Relaxed structures: CaScCu2Ge2

The amount of Ga in CaScCu2Ge2 was varied, by putting it in place of one Ge atom in cells of 24 and 12 atoms. In each cell the atoms and the lattice relaxed.

CaScCu2Ge2 (P-3m1), relaxed in LDA (VASP):
{"group": "P-3m1", "cell": {"a": 4.162, "c": 6.868}, "sites": [["Ca", "1a", 0, 0, 0], ["Cu", "2d", "1/3", "2/3", 0.3053], ["Ge", "2d", "1/3", "2/3", 0.7142], ["Sc", "1b", 0, 0, 0.5]]}

CaScCu2Ge2 (P-3m1), relaxed in MS-PBEl (VASP):
{"group": "P-3m1", "cell": {"a": 4.231, "c": 7.133}, "sites": [["Ca", "1a", 0, 0, 0], ["Cu", "2d", "1/3", "2/3", 0.3066], ["Ge", "2d", "1/3", "2/3", 0.7089], ["Sc", "1b", 0, 0, 0.5]]}

CaScCu2Ge2 (P-3m1), relaxed in MS1 (VASP):
{"group": "P-3m1", "cell": {"a": 4.223, "c": 7.112}, "sites": [["Ca", "1a", 0, 0, 0], ["Cu", "2d", "1/3", "2/3", 0.3134], ["Ge", "2d", "1/3", "2/3", 0.7087], ["Sc", "1b", 0, 0, 0.5]]}

CaScCu2Ge2 (P-3m1), relaxed in HSE06 (our DFT code):
{"group": "P-3m1", "cell": {"a": 4.247, "c": 7.096}, "sites": [["Ca", "1a", 0, 0, 0], ["Cu", "2d", "1/3", "2/3", 0.307], ["Ge", "2d", "1/3", "2/3", 0.712], ["Sc", "1b", 0, 0, 0.5]]}

Ga substituting for Ge in CaScCu2Ge2 (P-3m1), 12.5% Ga, relaxed in r2SCAN (our DFT code):
24
Lattice="-4.2227 0.0023 -7.0658 4.2227 0.0023 -7.0658 4.2227 -7.319 0.0024" pbc="T T T"
Sc 2.082 -3.611 -10.584
Sc 0 -0.058 -10.591
Cu 2.12 -6.091 -9.287
Cu 6.326 -6.091 -9.287
Ga 4.223 -4.88 -9.163
Cu 0 -2.437 -9.175
Cu 4.223 -2.448 -9.236
Ge 0 -4.888 -9.102
Ge -2.118 -1.209 -9.05
Ge 2.118 -1.209 -9.05
Ca -2.107 -3.649 -7.073
Ca 2.107 -3.649 -7.073
Ca 0 -0.011 -7.058
Ge 4.223 -2.444 -5.104
Ge 2.096 -6.086 -4.986
Ge 6.349 -6.086 -4.986
Ge 0 -2.457 -5.027
Cu 0 -4.879 -4.907
Cu 4.223 -4.883 -4.852
Cu -2.11 -1.215 -4.915
Cu 2.11 -1.215 -4.915
Sc 2.141 -3.614 -3.518
Sc 0 -0.026 -3.54
Ca 0 -0.003 -0.01

Ga substituting for Ge in CaScCu2Ge2 (P-3m1), 12.5% Ga, relaxed in PBEsol (our DFT code):
24
Lattice="-4.2085 0.0008 -6.9333 4.2085 0.0008 -6.9333 4.2085 -7.2923 0.0009" pbc="T T T"
Sc 2.084 -3.626 -10.387
Sc 0 -0.029 -10.393
Cu 2.11 -6.073 -9.075
Cu 6.307 -6.073 -9.075
Cu 4.208 -2.436 -9.06
Ga 4.208 -4.862 -8.968
Cu 0 -2.429 -9.041
Ge 0 -4.871 -8.927
Ge -2.112 -1.208 -8.92
Ge 2.112 -1.208 -8.92
Ca -2.099 -3.634 -6.942
Ca 2.099 -3.634 -6.942
Ca 0 -0.014 -6.93
Ge 4.208 -2.434 -4.973
Ge 2.091 -6.066 -4.905
Ge 6.326 -6.066 -4.905
Ge 0 -2.447 -4.918
Cu 0 -4.862 -4.846
Cu 4.208 -4.865 -4.793
Cu -2.102 -1.213 -4.801
Cu 2.102 -1.213 -4.801
Sc 2.124 -3.627 -3.454
Sc 0 -0.006 -3.474
Ca 0 -0.007 -0.011

Ga substituting for Ge in CaScCu2Ge2 (P-3m1), 12.5% Ga, relaxed in HSE06 (our DFT code):
24
Lattice="-4.2558 0.0047 -7.0772 4.2558 0.0047 -7.0772 4.2558 -7.3785 0.0049" pbc="T T T"
Sc 2.089 -3.633 -10.602
Sc 0 -0.063 -10.609
Cu 2.135 -6.138 -9.287
Cu 6.377 -6.138 -9.287
Cu 4.256 -2.463 -9.25
Ga 4.256 -4.916 -9.184
Cu 0 -2.453 -9.184
Ge 0 -4.925 -9.13
Ge -2.135 -1.215 -9.074
Ge 2.135 -1.215 -9.074
Ca -2.119 -3.665 -7.081
Ca 2.119 -3.665 -7.081
Ca 0 -0.023 -7.065
Ge 4.256 -2.463 -5.104
Ge 2.11 -6.132 -4.969
Ge 6.402 -6.132 -4.969
Ge 0 -2.478 -5.009
Cu 0 -4.918 -4.948
Cu 4.256 -4.924 -4.874
Cu -2.126 -1.222 -4.932
Cu 2.126 -1.222 -4.932
Sc 2.166 -3.637 -3.525
Sc 0 -0.024 -3.545
Ca 0 -0.011 -0.012

Ga substituting for Ge in CaScCu2Ge2 (P-3m1), 25% Ga, relaxed in r2SCAN (our DFT code):
12
Lattice="4.2331 0 0 -2.1166 3.666 0 0 0 14.0993" pbc="T T T"
Ge 2.117 1.222 2.09
Cu 0 2.444 2.157
Sc 0 0 3.548
Cu 2.117 1.222 4.88
Ga 0 2.444 4.998
Ca 0 0 7.041
Ge 2.117 1.222 9.072
Cu 0 2.444 9.186
Sc 0 0 10.573
Cu 2.117 1.222 11.882
Ge 0 2.444 12.124
Ca 0 0 14.094

Ga substituting for Ge in CaScCu2Ge2 (P-3m1), 25% Ga, relaxed in PBEsol (our DFT code):
12
Lattice="4.2147 0 0 -2.1073 3.65 0 0 0 13.8681" pbc="T T T"
Ge 2.107 1.217 2.056
Cu 0 2.433 2.102
Sc 0 0 3.487
Cu 2.107 1.217 4.81
Ga 0 2.433 4.921
Ca 0 0 6.923
Ge 2.107 1.217 8.938
Cu 0 2.433 9.032
Sc 0 0 10.399
Cu 2.107 1.217 11.703
Ge 0 2.433 11.906
Ca 0 0 13.865

Ga substituting for Ge in CaScCu2Ge2 (P-3m1), 25% Ga, relaxed in LDA (VASP):
12
Lattice="4.1756 0 0 -2.0878 3.6162 0 0 0 13.6741" pbc="T T T"
Ca 0 0 0.001
Ge 2.088 1.205 2.018
Cu 0 2.411 2.07
Sc 0 0 3.443
Cu 2.088 1.205 4.756
Ga 0 2.411 4.856
Ca 0 0 6.819
Ge 2.088 1.205 8.803
Cu 0 2.411 8.896
Sc 0 0 10.252
Cu 2.088 1.205 11.544
Ge 0 2.411 11.75

Ga substituting for Ge in CaScCu2Ge2 (P-3m1), 25% Ga, relaxed in HSE06 (our DFT code):
12
Lattice="4.268 0 0 -2.134 3.6962 0 0 0 14.1335" pbc="T T T"
Ge 2.134 1.232 2.125
Cu 0 2.464 2.121
Sc 0 0 3.549
Cu 2.134 1.232 4.892
Ga 0 2.464 5.008
Ca 0 0 7.073
Ge 2.134 1.232 9.109
Cu 0 2.464 9.207
Sc 0 0 10.602
Cu 2.134 1.232 11.918
Ge 0 2.464 12.144
Ca 0 0 14.118
